Relaxed structures: InS

One point defect at a time was put into InS: In vacancy (site 1 of 2); S-on-In antisite (site 1 of 2); S interstitial. The perfect cell has 32 atoms. Its lattice was held, and the atoms relaxed.

A neutral In vacancy (site 1 of 2) in InS (P-6m2), 32-atom cell, spin-polarized, relaxed in PBE+D3(BJ) (VASP):
31
Lattice="7.7591 0 0 -3.8796 6.7196 0 0 0 16.0688" pbc="T T T"
In 0 2.298 1.413
In 3.88 2.286 1.381
In -1.946 5.655 1.376
In 1.947 5.655 1.376
S 1.942 1.168 2.577
S 5.817 1.168 2.577
S 3.88 4.527 2.574
S 0 4.552 2.577
S 3.88 2.33 5.408
S 0 2.584 5.495
S -2.067 5.951 5.78
S 2.068 5.951 5.78
In -2.051 3.574 6.647
In 2.051 3.574 6.647
In 3.88 0.234 6.901
In 0 0.53 6.973
S 0 1.319 9.398
In 1.97 3.07 9.39
In 5.79 3.07 9.39
In 0 6.329 9.682
S -1.994 5.218 10.55
S 1.994 5.218 10.55
S 3.88 1.961 10.632
S 1.925 1.14 13.469
S 5.834 1.14 13.469
S 0 4.497 13.463
S 3.88 4.488 13.455
In 3.88 2.254 14.639
In -1.946 5.609 14.637
In 1.947 5.609 14.637
In 0 2.268 14.677

A neutral S-on-In antisite (site 1 of 2) in InS (P-6m2), 32-atom cell, spin-polarized, relaxed in PBE+D3(BJ) (VASP):
32
Lattice="7.7591 0 0 -3.8796 6.7196 0 0 0 16.0688" pbc="T T T"
In -0.03 2.253 1.396
In 3.855 2.264 1.427
In -1.971 5.624 1.412
In 1.907 5.617 1.435
S 1.908 1.144 2.603
S 5.796 1.141 2.608
S -0.04 4.487 2.591
S 3.854 4.506 2.61
S 1.661 5.539 5.429
S 3.819 2.366 5.526
S -0.14 2.313 5.552
S -2.057 5.614 5.551
In 7.497 0 6.379
In 3.734 0.119 6.66
In 1.851 3.368 6.796
In 5.705 3.423 6.898
S 3.874 5.886 8.751
In 3.91 0.143 9.431
In 1.864 3.253 9.593
In -1.722 3.403 9.698
S 2.32 5.783 10.106
S 3.954 2.329 10.677
S 0.074 2.106 10.751
S -1.571 5.632 10.808
S 5.804 1.135 13.508
S 1.943 1.154 13.508
S -0.003 4.518 13.501
S 3.866 4.513 13.51
In -0.006 2.265 14.657
In 3.875 2.27 14.692
In -1.947 5.638 14.679
In 1.932 5.626 14.708

A neutral S interstitial in InS (P-6m2), 32-atom cell, relaxed in PBE+D3(BJ) (VASP):
33
Lattice="7.7591 0 0 -3.8796 6.7196 0 0 0 16.0688" pbc="T T T"
In -1.96 5.548 1.149
In 1.958 5.549 1.149
In -0.001 2.148 1.428
In 3.879 2.144 1.378
S 3.878 4.444 2.39
S 1.971 0.919 2.488
S 5.787 0.92 2.488
S -1.056 4.075 2.924
S 1.052 4.074 2.922
S 3.881 2.356 5.464
S -1.958 5.737 5.55
S 1.96 5.736 5.549
S 0.001 2.323 5.553
In 3.881 0.135 6.687
In -1.953 3.474 6.675
In 1.955 3.473 6.674
In 0.001 0.11 6.767
In 0.001 0.081 9.531
In 3.881 0.087 9.471
In -1.946 3.433 9.466
In 1.948 3.433 9.466
S 0.001 2.335 10.657
S 3.88 2.315 10.663
S -1.925 5.669 10.663
S 1.926 5.669 10.664
S 0 4.427 13.347
S 1.915 1.163 13.438
S 5.842 1.163 13.438
S 3.879 4.425 13.379
In -1.929 5.588 14.459
In 1.928 5.589 14.46
In 3.879 2.22 14.659
In -0.001 2.27 14.69
